Relaxed structures: Cd6TeS3Se2

One point defect at a time was put into Cd6TeS3Se2: Se vacancy (site 1 of 2); Se vacancy (site 2 of 2); Cd vacancy (site 6 of 6). The perfect cell has 36 atoms. Its lattice was held, and the atoms relaxed.

A neutral Se vacancy (site 1 of 2) in Cd6TeS3Se2 (Cm), 36-atom cell, relaxed in r2SCAN:
35
Lattice="-2.6969 0 9.8444 -7.9373 -6.4603 0.0163 7.9373 -6.4603 -0.0163" pbc="T T T"
Cd -3.562 -6.436 0.435
Cd 4.376 -4.331 0.419
Cd 4.362 -8.614 0.619
Cd 0.523 -2.153 1.147
Cd 0.548 -10.813 1.169
Cd 0.548 -6.414 1.169
S 0.367 -8.614 2.537
S -7.587 -6.485 2.596
S 0.35 -4.283 2.58
S -3.236 -10.822 3.04
S -3.236 -6.406 3.04
Cd -2.06 -8.614 3.19
S -3.169 -2.153 3.167
Cd 6.036 -6.458 3.851
Cd -1.901 -4.309 3.867
Cd 2.43 -8.614 4.187
Cd -5.583 -6.465 4.193
Cd 2.355 -4.302 4.177
Te 1.922 -6.488 5.922
Te -6.016 -4.279 5.938
Te -5.506 -8.614 5.984
Se -9.482 -6.321 6.515
Se -1.544 -4.446 6.499
Cd -0.198 -2.153 7.127
Cd -0.636 -10.204 7.22
Cd -0.636 -7.023 7.22
Cd -3.164 -8.614 7.76
Cd 4.066 -6.475 7.774
Cd -3.871 -4.292 7.791
S -3.938 -10.733 9.183
S -3.938 -6.494 9.183
S -4.024 -2.153 9.236
Se -7.718 -8.614 9.788
Se 0.212 -6.493 9.766
Se -7.725 -4.274 9.782

A neutral Se vacancy (site 1 of 2) in Cd6TeS3Se2 (Cm), 36-atom cell, relaxed in PBE:
35
Lattice="-2.7224 0 9.9477 -8.0105 -6.5108 0.017 8.0105 -6.5108 -0.017" pbc="T T T"
Cd -3.592 -6.49 0.45
Cd 4.418 -4.361 0.433
Cd 4.403 -8.681 0.631
Cd 0.548 -10.898 1.177
Cd 0.548 -6.465 1.177
Cd 0.527 -2.17 1.155
S 0.369 -8.681 2.56
S -7.656 -6.535 2.622
S 0.355 -4.316 2.605
S -3.272 -10.9 3.072
S -3.272 -6.463 3.072
Cd -2.074 -8.681 3.218
S -3.211 -2.17 3.2
Cd 6.089 -6.509 3.88
Cd -1.921 -4.342 3.897
Cd 2.445 -8.681 4.243
Cd -5.641 -6.521 4.24
Cd 2.369 -4.33 4.223
Te -5.556 -8.681 6.046
Te 1.946 -6.535 5.984
Te -6.064 -4.316 6.001
Se -9.573 -6.376 6.57
Se -1.562 -4.475 6.553
Cd -0.194 -2.17 7.196
Cd -0.626 -10.304 7.307
Cd -0.626 -7.058 7.307
Cd -3.199 -8.681 7.848
Cd 4.108 -6.531 7.853
Cd -3.903 -4.32 7.87
S -3.977 -10.828 9.281
S -3.977 -6.534 9.281
S -4.065 -2.17 9.337
Se -7.79 -8.681 9.88
Se 0.213 -6.543 9.876
Se -7.797 -4.308 9.893

A neutral Se vacancy (site 2 of 2) in Cd6TeS3Se2 (Cm), 36-atom cell, relaxed in r2SCAN:
35
Lattice="-2.6969 0 9.8444 -7.9373 -6.4603 0.0163 7.9373 -6.4603 -0.0163" pbc="T T T"
Cd 4.194 -8.125 0.327
Cd 4.194 -4.795 0.327
Cd -3.727 -6.46 0.504
Cd 0.504 -10.771 1.078
Cd 0.504 -2.15 1.078
Cd -0.211 -6.46 1.518
S -7.527 -6.46 2.503
S 0.318 -8.661 2.581
S 0.318 -4.26 2.581
S -3.198 -10.829 2.931
S -3.198 -2.091 2.931
S -3.075 -6.46 3.032
Cd 6.04 -6.46 3.699
Cd -1.968 -8.696 3.886
Cd -1.968 -4.225 3.886
Cd -5.474 -6.46 4.048
Cd 2.45 -8.568 4.063
Cd 2.45 -4.353 4.063
Te -5.716 -8.621 5.795
Te -5.716 -4.299 5.795
Te 2.108 -6.46 5.855
Se -9.41 -6.46 6.378
Se -1.473 -8.458 6.554
Se -1.473 -4.462 6.554
Cd -0.24 -10.709 7.171
Cd -0.24 -2.212 7.171
Cd 4.211 -6.46 7.694
Cd -3.782 -8.668 7.833
Cd -3.782 -4.252 7.833
Cd 0.042 -6.46 7.865
S -4.055 -10.831 9.188
S -4.109 -6.46 9.181
S -4.055 -2.09 9.188
Se -7.695 -8.779 9.81
Se -7.695 -4.141 9.81

A neutral Se vacancy (site 2 of 2) in Cd6TeS3Se2 (Cm), 36-atom cell, relaxed in PBE:
35
Lattice="-2.7224 0 9.9477 -8.0105 -6.5108 0.017 8.0105 -6.5108 -0.017" pbc="T T T"
Cd 4.272 -8.294 0.346
Cd 4.272 -4.728 0.346
Cd -3.741 -6.511 0.523
Cd 0.504 -10.857 1.096
Cd 0.504 -2.164 1.096
Cd -0.155 -6.511 1.498
S -7.613 -6.511 2.536
S 0.322 -8.722 2.607
S 0.322 -4.3 2.607
S -3.239 -10.903 2.975
S -3.239 -2.119 2.975
S -3.143 -6.511 3.075
Cd 6.075 -6.511 3.732
Cd -1.984 -8.741 3.92
Cd -1.984 -4.28 3.92
Cd 2.466 -8.639 4.122
Cd -5.552 -6.511 4.11
Cd 2.466 -4.383 4.122
Te -5.779 -8.689 5.868
Te 2.112 -6.511 5.915
Te -5.779 -4.333 5.868
Se -9.517 -6.511 6.435
Se -1.479 -8.511 6.612
Se -1.479 -4.511 6.612
Cd -0.263 -10.791 7.224
Cd -0.263 -2.231 7.224
Cd 4.23 -6.511 7.761
Cd -3.801 -8.728 7.895
Cd -3.801 -4.294 7.895
Cd 0.086 -6.511 8.016
S -4.074 -10.908 9.273
S -4.14 -6.511 9.282
S -4.074 -2.114 9.273
Se -7.786 -8.816 9.892
Se -7.786 -4.205 9.892

A neutral Cd vacancy (site 6 of 6) in Cd6TeS3Se2 (Cm), 36-atom cell, spin-polarized, relaxed in r2SCAN:
35
Lattice="-2.6969 0 9.8444 -7.9373 -6.4603 0.0163 7.9373 -6.4603 -0.0163" pbc="T T T"
Se 2.769 -6.46 0.061
Cd 4.316 -8.519 0.495
Cd 4.316 -4.402 0.495
Cd -3.526 -6.46 0.554
Cd 0.519 -10.743 1.182
Cd 0.519 -2.178 1.182
S 0.328 -8.622 2.492
S 0.328 -4.299 2.492
S -7.593 -6.46 2.565
S -3.197 -10.762 3.071
S -3.195 -6.46 3.106
S -3.197 -2.159 3.071
Cd -1.867 -8.615 3.729
Cd 5.977 -6.46 3.73
Cd -1.867 -4.305 3.729
Cd 2.345 -8.59 3.922
Cd 2.345 -4.33 3.922
Cd -5.541 -6.46 4.06
Te 2.135 -6.46 5.825
Te -5.761 -8.65 5.859
Te -5.761 -4.271 5.859
Se -1.597 -8.597 6.419
Se -9.51 -6.46 6.421
Se -1.597 -4.323 6.419
Cd -0.299 -10.747 7.221
Cd -0.299 -2.174 7.221
Cd -0.288 -6.46 7.335
Cd 4.132 -6.46 7.826
Cd -3.794 -8.56 7.934
Cd -3.794 -4.361 7.934
S -4.008 -10.777 9.216
S -4.008 -2.144 9.216
S -3.982 -6.46 9.276
Se -7.708 -8.614 9.824
Se -7.708 -4.307 9.824

A neutral Cd vacancy (site 6 of 6) in Cd6TeS3Se2 (Cm), 36-atom cell, spin-polarized, relaxed in PBE:
35
Lattice="-2.7224 0 9.9477 -8.0105 -6.5108 0.017 8.0105 -6.5108 -0.017" pbc="T T T"
Se 2.802 -6.511 0.048
Cd 4.357 -8.588 0.501
Cd -3.562 -6.511 0.547
Cd 4.357 -4.433 0.501
Cd 0.523 -10.832 1.194
Cd 0.523 -2.19 1.194
S 0.335 -8.71 2.536
S 0.335 -4.311 2.536
S -7.662 -6.511 2.599
S -3.24 -10.848 3.101
S -3.223 -6.511 3.127
S -3.24 -2.174 3.101
Cd -1.885 -8.69 3.767
Cd 6.026 -6.511 3.764
Cd -1.885 -4.332 3.767
Cd 2.36 -8.671 3.981
Cd 2.36 -4.351 3.981
Cd -5.586 -6.511 4.097
Te -5.811 -8.705 5.926
Te 2.171 -6.511 5.884
Te -5.811 -4.316 5.926
Se -1.611 -8.661 6.487
Se -9.605 -6.511 6.486
Se -1.611 -4.36 6.487
Cd -0.299 -10.832 7.288
Cd -0.299 -2.19 7.288
Cd -0.27 -6.511 7.402
Cd 4.169 -6.511 7.917
Cd -3.833 -8.618 8.017
Cd -3.833 -4.403 8.017
S -4.045 -10.857 9.316
S -4.045 -2.164 9.316
S -4.025 -6.511 9.374
Se -7.786 -8.683 9.916
Se -7.786 -4.338 9.916
